Relaxed structures from a DFT study of F on C's site in SiC (F-43m); F relaxed off the site

They can include metastable forms, forms that only their symmetry keeps from distorting, and reference structures, such as a clean host or a free molecule. Many lattices were held, and may come from another functional.

A supercell with the defect (31 C, 1 F and 32 Si atoms, charge +1), relaxed in r2SCAN:
64
Lattice="0 8.7081 0 -8.7081 0 0 0 0 8.7081" pbc="T T T"
Si -2.182 2.184 0.002
Si -0.005 4.36 0.002
C -3.266 1.089 1.089
C -5.431 3.277 1.104
C -1.096 3.274 1.089
C -7.618 5.444 1.089
C -3.263 5.441 1.089
C -5.428 7.606 1.072
C -1.098 7.61 1.104
F -7.813 1.286 1.285
Si -2.182 0.002 2.184
Si -4.346 2.181 2.181
Si -6.531 4.36 2.184
Si -2.185 4.363 2.187
Si -4.341 6.52 2.188
Si -0.003 6.524 2.181
Si -0.128 2.307 2.307
Si -6.336 8.514 2.367
C -5.431 1.104 3.277
C -1.096 1.089 3.274
C -7.619 3.274 3.274
C -3.267 3.267 3.267
C -5.442 5.438 3.266
C -1.088 5.445 3.267
C -7.634 7.61 3.277
C -3.26 7.62 3.266
Si -0.005 0.002 4.36
Si -6.531 2.184 4.36
Si -2.185 2.187 4.363
Si -4.353 4.353 4.353
Si -0.009 4.363 4.363
Si -6.52 6.52 4.364
Si -2.174 6.532 4.353
Si -4.342 8.698 4.364
C -7.618 1.089 5.444
C -3.263 1.089 5.441
C -5.442 3.266 5.439
C -1.088 3.267 5.445
C -7.619 5.441 5.441
C -3.264 5.443 5.443
C -5.44 7.619 5.445
C -1.087 7.62 5.438
Si -4.341 2.188 6.52
Si -0.003 2.181 6.524
Si -6.52 4.364 6.52
Si -2.174 4.353 6.532
Si -4.354 6.532 6.532
Si -0.01 6.52 6.52
Si -6.525 8.703 6.523
Si -2.186 8.698 6.52
C -5.428 1.072 7.606
C -1.098 1.104 7.61
C -7.634 3.277 7.61
C -3.26 3.266 7.62
C -5.44 5.445 7.619
C -1.087 5.438 7.62
C -7.602 7.606 7.606
C -3.267 7.619 7.619
Si -6.336 2.366 8.514
Si -0.189 8.514 8.514
Si -4.342 4.364 8.698
Si -6.525 6.523 8.703
Si -2.186 6.52 8.698
Si -4.344 8.703 8.703

A supercell with the defect (107 C, 1 F and 108 Si atoms, charge +1), relaxed in r2SCAN:
216
Lattice="0 13.0622 0 -13.0622 0 0 0 0 13.0622" pbc="T T T"
Si -6.529 2.172 0
Si -2.167 2.168 0.016
Si -4.354 4.348 0
Si -4.361 8.703 -0.001
Si -6.531 10.881 0
Si -2.193 10.856 0
Si -13.023 12.888 0.041
Si -8.708 13.048 0.011
Si -4.353 13.057 0.002
C -7.626 1.083 1.085
C -3.261 1.083 1.094
F -11.973 1.924 1.088
C -9.759 3.321 1.085
C -5.443 3.259 1.089
C -1.126 3.321 1.093
C -11.974 5.454 1.089
C -7.603 5.457 1.092
C -3.284 5.456 1.087
C -9.792 7.616 1.089
C -5.443 7.619 1.089
C -1.095 7.616 1.09
C -11.975 9.781 1.089
C -7.609 9.78 1.086
C -3.277 9.78 1.092
C -9.77 11.911 1.065
C -1.117 11.911 1.114
C -5.443 11.971 1.089
Si -10.926 12.888 2.138
Si -8.719 2.168 2.162
Si -4.357 2.172 2.179
Si -6.532 4.348 2.178
Si -10.878 4.394 2.185
Si -2.217 4.395 2.189
Si -8.699 6.538 2.181
Si -4.368 6.534 2.181
Si -0.007 6.539 2.184
Si -10.883 8.698 2.181
Si -6.525 8.703 2.179
Si -2.191 8.694 2.183
Si -0.019 10.836 2.196
Si -8.693 10.856 2.179
Si -4.356 10.88 2.178
Si -2.178 13.048 2.168
Si -6.533 13.056 2.176
Si -0.131 2.394 2.308
C -9.87 1.07 3.193
C -1.057 1.094 3.234
C -5.446 1.084 3.264
C -11.978 3.321 3.304
C -7.633 3.254 3.259
C -3.271 3.267 3.268
C -5.449 5.435 3.269
C -9.791 5.453 3.273
C -1.1 5.455 3.277
C -11.975 7.616 3.272
C -7.615 7.619 3.271
C -3.279 7.614 3.273
C -9.795 9.784 3.269
C -5.444 9.798 3.269
C -1.104 9.767 3.281
C -11.999 11.911 3.294
C -7.627 11.969 3.259
C -3.261 11.972 3.268
Si -10.901 2.168 4.344
Si -6.539 2.17 4.35
Si -8.738 13.052 4.325
Si -2.185 2.187 4.362
Si -8.709 4.348 4.354
Si -4.363 4.352 4.362
Si -0.012 4.395 4.394
Si -10.883 6.538 4.364
Si -6.532 6.527 4.359
Si -2.19 6.537 4.367
Si -8.704 8.703 4.36
Si -4.36 8.708 4.36
Si -0.006 8.694 4.368
Si -10.885 10.856 4.37
Si -6.534 10.885 4.355
Si -2.181 10.876 4.358
Si -13.053 13.048 4.356
Si -4.356 13.058 4.352
C -11.979 1.083 5.438
C -7.64 1.081 5.424
C -3.26 1.084 5.437
C -9.804 3.254 5.431
C -5.448 3.256 5.442
C -1.091 3.267 5.448
C -7.621 5.434 5.443
C -3.272 5.437 5.449
C -9.793 7.619 5.449
C -5.446 7.616 5.446
C -7.62 9.797 5.444
C -3.271 9.795 5.448
C -9.806 11.969 5.437
C -5.444 11.974 5.442
C -1.091 11.972 5.438
C -11.972 5.456 5.461
C -1.096 7.614 5.456
C -11.977 9.78 5.454
Si -8.714 2.17 6.524
Si -4.355 2.173 6.532
Si -0.002 2.172 6.534
Si -10.885 4.348 6.531
Si -6.532 4.347 6.531
Si -2.185 4.352 6.54
Si -8.705 6.527 6.531
Si -4.358 6.528 6.535
Si -0.004 6.534 6.545
Si -10.884 8.703 6.538
Si -6.531 8.707 6.532
Si -2.183 8.708 6.537
Si -8.708 10.885 6.529
Si -4.357 10.885 6.534
Si -0.001 10.88 6.533
Si -10.888 13.057 6.53
Si -6.539 13.059 6.525
Si -2.175 13.058 6.533
C -9.8 1.084 7.618
C -5.444 1.083 7.621
C -1.087 1.084 7.623
C -11.975 3.259 7.62
C -7.621 3.256 7.615
C -3.265 3.256 7.625
C -9.795 5.435 7.615
C -5.443 5.435 7.62
C -1.092 5.435 7.626
C -11.974 7.619 7.62
C -7.618 7.616 7.618
C -3.269 7.616 7.623
C -9.795 9.798 7.62
C -5.444 9.796 7.621
C -1.092 9.798 7.621
C -11.975 11.971 7.62
C -7.622 11.974 7.62
C -3.265 11.974 7.622
Si -10.885 2.172 8.706
Si -6.531 2.173 8.708
Si -2.173 2.17 8.716
Si -4.354 4.347 8.709
Si -0.001 4.348 8.709
Si -8.702 4.352 8.7
Si -10.882 6.534 8.695
Si -6.528 6.528 8.705
Si -2.182 6.527 8.71
Si -8.704 8.708 8.703
Si -4.355 8.707 8.708
Si -0.002 8.703 8.702
Si -10.886 10.881 8.708
Si -6.53 10.885 8.707
Si -2.178 10.885 8.711
Si -8.712 13.058 8.708
Si -4.348 13.059 8.716
Si 0.001 13.056 8.71
C -11.97 1.083 9.803
C -7.627 1.084 9.804
C -3.247 1.081 9.817
C -9.796 3.267 9.793
C -5.438 3.256 9.799
C -1.082 3.254 9.81
C -7.615 5.437 9.792
C -3.266 5.434 9.798
C -11.977 5.457 9.78
C -9.791 7.613 9.785
C -5.441 7.616 9.795
C -1.094 7.619 9.792
C -11.972 9.78 9.786
C -7.617 9.795 9.794
C -3.267 9.797 9.797
C -9.796 11.973 9.803
C -5.443 11.974 9.799
C -1.082 11.969 9.804
Si -10.875 4.396 10.846
Si -13.047 2.168 10.896
Si -8.702 2.188 10.879
Si -4.347 2.17 10.891
Si -2.177 4.348 10.886
Si -6.523 4.352 10.879
Si -8.696 6.537 10.873
Si -4.354 6.527 10.882
Si -0.004 6.538 10.876
Si -10.881 8.694 10.873
Si -6.526 8.708 10.881
Si -2.183 8.703 10.881
Si -8.706 10.876 10.883
Si -4.352 10.885 10.885
Si -0.002 10.856 10.87
Si -10.896 13.048 10.885
Si -6.531 13.058 10.889
Si -2.148 13.052 10.915
C -11.97 3.321 11.937
C -11.951 11.911 11.947
C -9.831 1.094 12.008
C -5.441 1.084 11.977
C -1.016 1.07 12.047
C -7.615 3.267 11.973
C -3.253 3.254 11.981
C -5.438 5.435 11.972
C -9.787 5.455 11.964
C -1.096 5.453 11.968
C -11.974 7.616 11.969
C -7.608 7.613 11.968
C -3.272 7.619 11.97
C -9.783 9.767 11.96
C -5.443 9.798 11.972
C -1.092 9.784 11.972
C -7.626 11.973 11.973
C -3.259 11.969 11.983
Si -10.756 2.395 12.933
Si -10.867 10.835 13.044
Si -8.669 4.396 13.052
Si -0.008 4.394 13.055
Si -10.879 6.539 13.056
Si -6.518 6.534 13.059
Si -2.187 6.538 13.06
Si -8.696 8.694 13.058
Si -0.004 8.698 13.06

A supercell with the defect (107 C, 1 F and 108 Si atoms, charge +1), relaxed in r2SCAN:
216
Lattice="0 13.0622 0 -13.0622 0 0 0 0 13.0622" pbc="T T T"
Si -2.189 2.183 0.003
Si -4.357 4.356 -0.001
Si -0.006 4.366 0.003
Si -2.179 6.534 -0.001
C -7.621 1.087 1.088
C -3.266 1.089 1.089
C -9.787 3.276 1.101
C -5.443 3.266 1.089
C -1.104 3.281 1.092
C -11.975 5.442 1.089
C -7.614 5.448 1.09
C -3.272 5.449 1.088
C -9.796 7.619 1.088
C -5.442 7.619 1.088
C -1.089 7.62 1.089
C -11.973 9.798 1.088
C -7.612 9.789 1.087
C -3.271 9.791 1.09
C -9.779 11.955 1.073
C -5.442 11.973 1.088
C -1.099 11.963 1.101
F -12.19 1.305 1.305
Si -2.189 0.003 2.183
Si -8.696 2.179 2.179
Si -4.359 2.18 2.18
Si -10.888 4.366 2.183
Si -6.528 4.356 2.178
Si -2.198 4.376 2.188
Si -8.707 6.534 2.178
Si -4.359 6.536 2.179
Si -0.003 6.536 2.18
Si -10.883 8.703 2.178
Si -6.526 8.703 2.179
Si -2.179 8.705 2.178
Si -8.687 10.864 2.188
Si -4.357 10.884 2.178
Si -0.002 10.873 2.179
Si -6.526 13.06 2.178
Si -0.142 2.319 2.319
Si -10.701 12.878 2.349
C -9.787 1.101 3.276
C -5.443 1.089 3.266
C -1.104 1.092 3.281
C -11.977 3.281 3.281
C -7.619 3.265 3.265
C -3.273 3.269 3.27
C -9.797 5.442 3.266
C -5.444 5.444 3.267
C -1.093 5.45 3.27
C -11.974 7.62 3.266
C -7.619 7.618 3.266
C -3.268 7.621 3.267
C -9.795 9.791 3.267
C -5.442 9.795 3.266
C -1.088 9.796 3.265
C -11.986 11.963 3.276
C -7.614 11.972 3.267
C -3.265 11.974 3.266
Si -4.357 -0.001 4.356
Si -0.006 0.003 4.366
Si -10.888 2.183 4.366
Si -6.528 2.179 4.356
Si -2.198 2.188 4.375
Si -8.708 4.354 4.354
Si -4.36 4.359 4.359
Si -0.011 4.376 4.375
Si -10.884 6.534 4.356
Si -6.531 6.532 4.356
Si -2.182 6.538 4.359
Si -8.704 8.702 4.358
Si -4.355 8.708 4.356
Si -0.001 8.705 4.356
Si -10.875 10.867 4.372
Si -6.525 10.881 4.358
Si -2.177 10.885 4.354
Si -8.69 13.052 4.372
C -11.975 1.089 5.443
C -7.614 1.09 5.448
C -3.272 1.088 5.449
C -9.797 3.266 5.442
C -5.444 3.267 5.445
C -1.093 3.269 5.45
C -11.973 5.449 5.449
C -7.621 5.442 5.442
C -3.267 5.444 5.445
C -9.796 7.619 5.444
C -5.443 7.62 5.443
C -1.09 7.621 5.445
C -11.975 9.791 5.448
C -7.619 9.796 5.443
C -3.265 9.797 5.442
C -9.796 11.972 5.447
C -5.442 11.973 5.444
C -1.089 11.974 5.442
Si -2.179 -0.001 6.534
Si -8.707 2.178 6.534
Si -4.359 2.179 6.536
Si -0.003 2.18 6.536
Si -10.884 4.356 6.534
Si -6.531 4.356 6.532
Si -2.182 4.359 6.537
Si -8.706 6.531 6.531
Si -4.356 6.533 6.533
Si -0.002 6.536 6.536
Si -10.883 8.704 6.535
Si -6.53 8.707 6.532
Si -2.179 8.708 6.532
Si -8.704 10.881 6.536
Si -4.354 10.883 6.531
Si -0.001 10.884 6.534
Si -10.884 13.061 6.536
Si -6.526 13.06 6.535
C -9.796 1.088 7.619
C -5.442 1.088 7.619
C -1.089 1.089 7.62
C -11.974 3.266 7.62
C -7.619 3.266 7.619
C -3.268 3.267 7.621
C -9.796 5.443 7.619
C -5.443 5.443 7.62
C -1.09 5.444 7.621
C -11.973 7.619 7.619
C -7.619 7.619 7.619
C -3.266 7.62 7.62
C -9.795 9.795 7.619
C -5.442 9.796 7.619
C -1.089 9.795 7.619
C -11.974 11.973 7.619
C -7.618 11.972 7.619
C -3.267 11.973 7.619
Si -10.883 2.179 8.703
Si -6.526 2.179 8.703
Si -2.179 2.179 8.705
Si -8.704 4.358 8.702
Si -4.355 4.356 8.708
Si -0.001 4.356 8.705
Si -10.883 6.535 8.703
Si -6.53 6.532 8.707
Si -2.179 6.532 8.708
Si -8.706 8.707 8.707
Si -4.355 8.707 8.707
Si -0.002 8.703 8.703
Si -10.883 10.882 8.703
Si -6.53 10.883 8.707
Si -2.18 10.881 8.702
Si -8.705 13.061 8.703
Si -4.358 13.06 8.703
Si -0.001 13.06 8.703
C -11.973 1.087 9.798
C -7.612 1.086 9.789
C -3.271 1.09 9.792
C -9.795 3.267 9.791
C -5.442 3.266 9.796
C -1.088 3.265 9.796
C -11.975 5.448 9.792
C -7.619 5.443 9.796
C -3.265 5.442 9.798
C -9.795 7.619 9.795
C -5.442 7.619 9.796
C -1.089 7.618 9.796
C -11.972 9.789 9.789
C -7.619 9.796 9.796
C -3.266 9.796 9.796
C -9.794 11.971 9.794
C -5.442 11.972 9.795
C -1.09 11.972 9.791
Si -8.687 2.188 10.864
Si -4.357 2.178 10.884
Si -0.002 2.179 10.873
Si -10.875 4.372 10.867
Si -6.525 4.358 10.881
Si -2.177 4.354 10.885
Si -8.704 6.536 10.881
Si -4.354 6.531 10.883
Si -0.001 6.534 10.884
Si -10.883 8.703 10.882
Si -6.53 8.707 10.883
Si -2.18 8.702 10.881
Si -8.707 10.884 10.884
Si -4.359 10.881 10.881
Si -0.011 10.864 10.864
Si -10.879 13.056 10.868
Si -6.526 13.061 10.882
Si -2.195 13.052 10.867
C -9.779 1.073 11.956
C -5.442 1.088 11.973
C -1.099 1.101 11.964
C -11.986 3.276 11.964
C -7.614 3.267 11.972
C -3.265 3.266 11.974
C -9.796 5.447 11.973
C -5.442 5.443 11.973
C -1.089 5.442 11.974
C -11.974 7.619 11.973
C -7.618 7.619 11.972
C -3.267 7.619 11.973
C -9.794 9.793 11.971
C -5.442 9.795 11.972
C -1.09 9.791 11.972
C -11.958 11.955 11.956
C -7.617 11.971 11.971
C -3.27 11.972 11.973
Si -10.701 2.349 12.878
Si -0.172 12.878 12.878
Si -6.526 2.179 13.06
Si -8.69 4.372 13.052
Si -10.884 6.536 13.061
Si -6.526 6.535 13.06
Si -8.705 8.703 13.06
Si -4.358 8.704 13.06
Si -0.001 8.703 13.06
Si -10.879 10.869 13.056
Si -6.526 10.882 13.06
Si -2.195 10.867 13.052
Si -8.691 13.056 13.056
Si -4.359 13.061 13.061

A supercell with the defect (31 C, 1 F and 32 Si atoms, charge +1), relaxed in HSE06 with r2SCAN's correction to the forces for the k-mesh:
64
Lattice="0 8.6873 0 -8.6873 0 0 0 0 8.6873" pbc="T T T"
Si -2.178 2.18 0.001
Si -0.007 4.352 0.001
C -3.261 1.086 1.087
C -5.421 3.268 1.103
C -1.095 3.265 1.087
C -7.603 5.431 1.087
C -3.257 5.427 1.088
C -5.419 7.589 1.072
C -1.098 7.591 1.103
F -7.789 1.272 1.274
Si -2.178 0.002 2.178
Si -4.336 2.178 2.176
Si -6.516 4.352 2.178
Si -2.179 4.353 2.181
Si -4.332 6.505 2.182
Si -0.004 6.51 2.176
Si -0.126 2.3 2.298
Si -6.322 8.496 2.361
C -5.421 1.101 3.27
C -1.095 1.085 3.267
C -7.602 3.265 3.267
C -3.261 3.259 3.26
C -5.431 5.426 3.259
C -1.089 5.431 3.26
C -7.619 7.591 3.27
C -3.256 7.601 3.259
Si -0.007 0.002 4.35
Si -6.516 2.18 4.35
Si -4.344 4.344 4.342
Si -2.17 6.518 4.342
Si -2.179 2.183 4.351
Si -0.01 4.353 4.351
Si -6.505 6.506 4.353
Si -4.332 8.679 4.353
C -7.603 1.086 5.433
C -3.257 1.086 5.429
C -5.431 3.257 5.428
C -1.089 3.259 5.433
C -7.603 5.427 5.429
C -3.259 5.429 5.431
C -5.43 7.6 5.433
C -1.087 7.601 5.428
Si -4.332 2.184 6.504
Si -0.004 2.178 6.508
Si -2.17 4.344 6.516
Si -6.505 4.355 6.504
Si -4.345 6.518 6.517
Si -0.011 6.505 6.504
Si -6.51 8.684 6.507
Si -2.181 8.679 6.504
C -5.419 1.07 7.591
C -1.098 1.101 7.593
C -7.619 3.268 7.593
C -3.256 3.257 7.603
C -5.43 5.431 7.602
C -1.087 5.426 7.603
C -7.587 7.589 7.591
C -3.261 7.6 7.602
Si -6.322 2.363 8.494
Si -0.189 8.496 8.494
Si -4.332 4.355 8.677
Si -6.51 6.508 8.682
Si -2.181 6.506 8.677
Si -4.335 8.684 8.682

A supercell with the defect (31 C, 1 F and 32 Si atoms, charge +1), relaxed in PBEsol with r2SCAN's correction to the forces for the k-mesh:
64
Lattice="0 8.7165 0 -8.7165 0 0 0 0 8.7165" pbc="T T T"
Si -2.187 2.187 -0.001
Si -0.006 4.368 -0.001
C -3.272 1.09 1.091
C -5.439 3.28 1.108
C -1.098 3.275 1.086
C -7.629 5.449 1.091
C -3.269 5.446 1.092
C -5.439 7.616 1.075
C -1.103 7.616 1.108
F -7.783 1.244 1.245
Si -2.187 0.001 2.186
Si -4.35 2.186 2.184
Si -6.537 4.368 2.186
Si -2.186 4.367 2.189
Si -4.348 6.529 2.191
Si -0.005 6.531 2.184
Si -0.131 2.312 2.31
Si -6.352 8.533 2.364
C -5.439 1.106 3.282
C -1.098 1.084 3.277
C -7.623 3.275 3.277
C -3.272 3.27 3.271
C -5.449 5.445 3.271
C -1.092 5.449 3.271
C -7.646 7.616 3.282
C -3.268 7.627 3.271
Si -0.006 0.001 4.366
Si -6.537 2.187 4.366
Si -2.186 2.191 4.365
Si -4.358 4.359 4.357
Si -0.01 4.367 4.365
Si -6.527 6.529 4.368
Si -2.178 6.539 4.357
Si -4.348 8.708 4.368
C -3.269 1.09 5.448
C -5.449 3.269 5.447
C -7.629 5.446 5.448
C -3.271 5.448 5.45
C -1.092 7.627 5.447
C -7.629 1.09 5.451
C -1.092 3.27 5.451
C -5.449 7.626 5.452
Si -4.348 2.192 6.527
Si -0.005 2.186 6.529
Si -6.527 4.37 6.527
Si -2.178 4.359 6.538
Si -4.359 6.54 6.539
Si -0.011 6.529 6.527
Si -6.533 8.714 6.528
Si -2.189 8.708 6.527
C -5.439 1.073 7.618
C -1.103 1.106 7.618
C -7.646 3.28 7.618
C -3.268 3.269 7.629
C -5.449 5.45 7.628
C -1.092 5.445 7.629
C -7.612 7.616 7.618
C -3.273 7.626 7.628
Si -6.352 2.366 8.531
Si -0.185 8.533 8.531
Si -4.348 4.37 8.706
Si -6.533 6.53 8.712
Si -2.189 6.529 8.706
Si -4.349 8.714 8.712
